Crystal record: CaY2Se4 (Imma)

The starting structure is a calculated one from the Alexandria database (agm005883534).

Method
The geometry is from HSE06 (our DFT code, 420 eV cutoff) under symmetry constraints. Single-point runs followed with the hybrid HSEsol+SOC (our DFT code). Values from r2SCAN (our DFT code) follow a separate relaxation.

Computing times, on virtual CPUs of a shared AMD EPYC server
Method | k-points | One run
HSE06 (our DFT code) | 5×5×5 | 73 s on 12 CPUs
r2SCAN (our DFT code) | 5×5×5 | 85 s on 2 CPUs
MS1 (VASP) | 5×5×5 | not given
r2SCAN+rVV10 (our DFT code) | 5×5×5 | 32 s on 2 CPUs
HSEsol+SOC (our DFT code) | 2×2×2 | 2.8 min on 4 CPUs
One run is the wall time to compute the 14-atom cell from scratch, at fixed geometry with those k-points, plus any analysis of its bands, orbitals and charges, which differs between methods. Semilocal runs correct the energies, forces and stresses of HSEsol+SOC (our DFT code) for a coarse k-mesh, and a single run's time leaves them out.

HSEsol is HSE06's screened hybrid on PBEsol in place of PBE.

Properties
Property | Method and value
Band gap (eV) | HSE06 gives 1.93, r2SCAN gives 1.47, HSEsol+SOC gives 1.74
Formation energy (eV/atom) | HSE06 gives −2.171, r2SCAN gives −2.230
Volume per atom (Å³) | HSE06 gives 28.36, r2SCAN gives 28.35
Harmonic-mean electron mass (m_e) | r2SCAN gives 0.415, HSEsol+SOC gives 0.389
Harmonic-mean hole mass (m_e) | r2SCAN gives 0.69, HSEsol+SOC gives 0.52

In HSE06 the gap is direct. Local-orbital LDA in the program CP2K disagrees on the band gap, giving 0.89 eV. PBEsol in our DFT code disagrees on the band gap, giving 0.94 eV.

Stability
At 0 K, PBEsol in our DFT code finds no imaginary vibration at the zone centre.

Structure
data_CaY2Se4
_symmetry_space_group_name_H-M 'Imma'
_symmetry_Int_Tables_number 74
_cell_length_a 8.288
_cell_length_b 8.341
_cell_length_c 11.487
_cell_angle_alpha 90
_cell_angle_beta 90
_cell_angle_gamma 90
loop_
_atom_site_label
_atom_site_fract_x
_atom_site_fract_y
_atom_site_fract_z
Ca1 0 0 0
Se1 0 0.0143 0.254
Se2 0.2422 0.25 0.5001
Y1 0 0 0.5
Y2 0.25 0.25 0.25

Ca has 6 Se at 2.92 to 2.99 Å; Y has 6 Se at 2.83 to 2.89 Å.